Relaxed structures: MgMnC2O6

In MgMnC2O6, one O atom in 18 was replaced by N, F or S. All runs used one cell of 30 atoms, in which the atoms and the lattice relaxed.

MgMnC2O6 (R-3), spin-polarized, relaxed in r2SCAN:
{"group": "R-3", "cell": {"a": 4.703, "c": 15.255}, "sites": [["C", "6c", 0, 0, 0.2528], ["Mg", "3a", 0, 0, 0], ["Mn", "3b", 0, 0, 0.5], ["O", "18f", 0.0119, 0.7329, 0.7476]]}

N substituting for O in MgMnC2O6 (R-3), 1 in 18, spin-polarized, relaxed in r2SCAN:
30
Lattice="0.0027 -2.7194 5.0797 0.0434 5.3739 5.0451 -7.0558 -4.082 -0.0052" pbc="T T T"
O -1.644 0.242 1.236
O -6.032 -2.71 1.339
C -4.738 -2.688 1.276
O -4.108 -1.575 1.255
Mn -2.325 -1.422 2.545
Mn -0.032 2.725 2.597
C -7.03 -4.074 3.843
O -3.004 -3.021 3.849
O -5.302 -1.175 3.808
C -4.677 -0.045 3.83
O -3.394 -0.028 3.84
O -0.656 1.106 3.795
O -5.751 -4.037 3.87
O -0.591 -1.113 3.868
Mg -2.352 1.324 5.05
Mg 0.035 5.348 5.027
Mg -4.653 -2.745 5.073
O -1.25 2.646 6.202
O -6.36 -2.52 6.307
O -3.6 -1.428 6.289
C -2.316 -1.39 6.303
O -6.404 -0.293 6.289
O -1.712 -0.249 6.313
O -4.043 1.582 6.283
C 0.029 2.664 6.268
Mn -4.662 -0.057 7.602
N -0.967 1.31 8.692
C -2.271 1.243 8.816
O -5.328 -1.664 8.921
O -2.932 0.119 8.854

N substituting for O in MgMnC2O6 (R-3), 1 in 18, spin-polarized, relaxed in PBEsol:
30
Lattice="0.0069 -2.7153 5.0477 0.0508 5.3658 5.0133 -7.0578 -4.0787 -0.0125" pbc="T T T"
O -1.649 0.23 1.232
O -6.044 -2.693 1.345
C -4.745 -2.682 1.276
O -4.1 -1.573 1.253
Mn -2.324 -1.417 2.529
Mn -0.023 2.725 2.578
C -7.027 -4.065 3.802
O -5.743 -4.043 3.836
O -2.982 -3.008 3.815
O -5.302 -1.176 3.776
O -0.601 -1.104 3.834
C -4.671 -0.046 3.796
O -3.383 -0.037 3.806
O -0.641 1.123 3.757
Mg -4.644 -2.743 5.036
Mg -2.348 1.326 5.015
O -6.385 -0.302 6.246
O -4.054 1.568 6.243
O -1.251 2.652 6.175
C 0.034 2.656 6.24
O -6.367 -2.536 6.274
O -3.599 -1.416 6.251
C -2.31 -1.387 6.266
O -1.696 -0.248 6.273
Mn -4.654 -0.059 7.55
N -0.943 1.274 8.627
C -2.255 1.235 8.746
O -2.939 0.12 8.787
O -5.314 -1.653 8.851
Mg 0.039 2.615 10.029

F substituting for O in MgMnC2O6 (R-3), 1 in 18, spin-polarized, relaxed in r2SCAN:
30
Lattice="-0.0103 -2.7025 5.0914 -0.0141 5.4217 5.1006 -7.1615 -4.059 0.0112" pbc="T T T"
O -6.071 -2.775 1.239
C -4.787 -2.709 1.238
O -1.69 0.268 1.227
O -4.209 -1.559 1.254
Mn -7.137 -1.363 2.54
Mn -2.382 -1.369 2.508
O -3.22 -2.98 3.838
O -0.621 -1.13 3.848
O -3.434 0.028 3.848
O -5.894 -4.001 3.868
O -5.352 -1.102 3.87
C -4.724 0.018 3.862
C -0.019 0.007 3.858
O -0.705 1.098 3.857
Mg -4.857 -2.641 5.134
Mg -2.39 1.332 5.112
O -6.496 -2.424 6.32
O -3.68 -1.4 6.338
C -2.39 -1.352 6.327
O -1.792 -0.214 6.342
O -4.096 1.638 6.336
O -1.31 2.66 6.327
C -0.029 2.716 6.323
O -6.589 -0.205 6.356
Mn -4.823 0.002 7.594
O -3.09 0.19 8.932
F -0.697 1.468 8.85
O -5.381 -1.575 8.96
C -2.785 1.337 9.324
Mg -7.146 -1.351 10.17

F substituting for O in MgMnC2O6 (R-3), 1 in 18, spin-polarized, relaxed in PBEsol:
30
Lattice="-0.0067 -2.696 5.0627 -0.018 5.4192 5.0775 -7.1451 -4.048 0.0068" pbc="T T T"
O -6.068 -2.757 1.23
C -4.78 -2.703 1.234
O -1.694 0.264 1.236
O -4.19 -1.555 1.253
Mn -7.118 -1.36 2.518
Mn -2.382 -1.368 2.485
O -5.87 -4.001 3.833
O -3.181 -2.948 3.81
O -5.353 -1.095 3.837
O -0.632 -1.126 3.82
C -4.717 0.026 3.831
O -3.424 0.031 3.818
C -0.017 0.008 3.829
O -0.693 1.11 3.831
Mg -4.839 -2.633 5.102
Mg -2.386 1.344 5.084
O -6.485 -2.425 6.289
O -3.677 -1.376 6.311
C -2.383 -1.34 6.302
O -6.557 -0.198 6.33
O -1.773 -0.204 6.313
O -4.1 1.631 6.311
O -1.311 2.669 6.311
C -0.025 2.714 6.303
Mn -4.806 0.011 7.558
F -0.713 1.445 8.805
O -5.371 -1.554 8.897
O -3.106 0.212 8.873
C -2.764 1.354 9.274
Mg -7.14 -1.339 10.117

F substituting for O in MgMnC2O6 (R-3), 1 in 18, spin-polarized, relaxed in HSE06:
30
Lattice="-0.0123 -2.7083 5.1465 -0.0151 5.4211 5.1493 -7.1746 -4.0626 0.0169" pbc="T T T"
O -1.697 0.276 1.235
O -6.073 -2.779 1.254
C -4.795 -2.712 1.252
O -4.22 -1.567 1.264
Mn -2.384 -1.363 2.53
Mn -7.151 -1.362 2.573
O -5.917 -4.005 3.916
O -3.238 -3.001 3.889
O -5.352 -1.103 3.917
O -0.619 -1.128 3.891
C -4.727 0.012 3.906
O -3.443 0.022 3.891
C -0.022 0.005 3.899
O -0.707 1.089 3.897
Mg -4.875 -2.644 5.194
Mg -2.394 1.323 5.168
O -6.514 -2.423 6.386
O -3.681 -1.407 6.403
C -2.398 -1.357 6.391
O -6.611 -0.215 6.422
O -1.804 -0.223 6.405
O -4.108 1.64 6.402
O -1.309 2.656 6.389
C -0.033 2.715 6.385
Mn -4.838 -0.005 7.673
F -0.693 1.467 8.946
O -3.094 0.179 9.038
O -5.382 -1.592 9.057
C -2.803 1.325 9.419
Mg -7.157 -1.36 10.274

S substituting for O in MgMnC2O6 (R-3), 1 in 18, spin-polarized, relaxed in r2SCAN:
30
Lattice="-0.0567 -2.6564 5.1616 -0.0064 5.599 5.314 -7.182 -4.1716 -0.0209" pbc="T T T"
Mg -7.088 -4.056 0.139
O -5.994 -2.821 1.284
C -4.696 -2.771 1.28
O -4.122 -1.628 1.312
O -1.692 0.276 1.332
Mn -7.078 -1.522 2.52
Mn -2.343 -1.388 2.645
O -5.949 -4.011 3.938
O -3.368 -2.985 3.936
O -0.745 1.186 3.943
O -5.374 -1.085 3.969
O -0.642 -1.033 4.025
C -4.759 0.041 4.01
O -3.472 0.081 3.979
C -0.048 0.106 3.983
O -5.43 1.144 4.075
Mg -4.877 -2.661 5.242
Mg -2.407 1.433 5.232
O -1.31 2.859 6.343
O -6.532 -2.379 6.396
C -0.04 2.88 6.442
O -3.734 -1.346 6.499
C -2.448 -1.293 6.481
O -1.836 -0.162 6.461
O -6.609 -0.155 6.58
O -4.043 1.733 6.574
Mn -4.899 0.054 7.854
S -1.037 1.684 8.963
O -3.268 0.373 9.225
C -2.718 1.523 9.176

S substituting for O in MgMnC2O6 (R-3), 1 in 18, spin-polarized, relaxed in PBEsol:
30
Lattice="-0.0508 -2.6532 5.1283 -0.0055 5.5941 5.2806 -7.1692 -4.163 -0.027" pbc="T T T"
Mg -7.075 -4.043 0.139
O -5.99 -2.794 1.283
C -4.687 -2.761 1.275
O -4.096 -1.621 1.303
O -1.699 0.267 1.329
Mn -7.076 -1.511 2.5
Mn -2.335 -1.388 2.628
O -5.929 -4.023 3.903
O -3.343 -2.966 3.89
O -5.374 -1.083 3.929
O -3.458 0.075 3.946
C -0.046 0.1 3.949
O -0.734 1.191 3.909
O -0.654 -1.037 3.988
C -4.75 0.042 3.972
Mg -4.863 -2.658 5.201
Mg -2.401 1.437 5.198
O -1.314 2.872 6.323
O -6.526 -2.381 6.351
C -2.441 -1.29 6.445
O -1.817 -0.16 6.425
C -0.036 2.88 6.413
O -3.732 -1.33 6.46
O -6.58 -0.149 6.543
O -4.046 1.725 6.531
Mn -4.883 0.053 7.802
S -1.011 1.668 8.909
C -2.699 1.527 9.104
O -5.468 -1.499 9.162
O -3.264 0.379 9.152

S substituting for O in MgMnC2O6 (R-3), 1 in 18, spin-polarized, relaxed in HSE06:
30
Lattice="-0.0578 -2.654 5.2135 -0.0097 5.6056 5.3734 -7.1851 -4.1718 -0.0216" pbc="T T T"
Mg -7.093 -4.058 0.141
O -5.996 -2.825 1.297
C -4.703 -2.773 1.294
O -4.132 -1.635 1.329
O -1.693 0.284 1.35
Mn -7.085 -1.52 2.548
Mn -2.347 -1.379 2.675
O -5.961 -4.006 3.98
O -3.371 -2.993 3.988
O -5.372 -1.076 4.019
O -3.482 0.088 4.028
C -0.051 0.11 4.027
O -0.746 1.185 3.987
O -0.641 -1.024 4.072
C -4.763 0.046 4.056
O -5.433 1.142 4.115
Mg -4.883 -2.657 5.295
Mg -2.407 1.436 5.29
O -1.303 2.861 6.397
O -6.535 -2.367 6.459
C -2.449 -1.29 6.548
O -1.843 -0.163 6.524
C -0.04 2.886 6.503
O -3.728 -1.345 6.567
O -6.619 -0.155 6.645
O -4.054 1.744 6.643
Mn -4.906 0.056 7.938
S -1.045 1.712 9.049
O -3.261 0.386 9.324
C -2.724 1.532 9.277
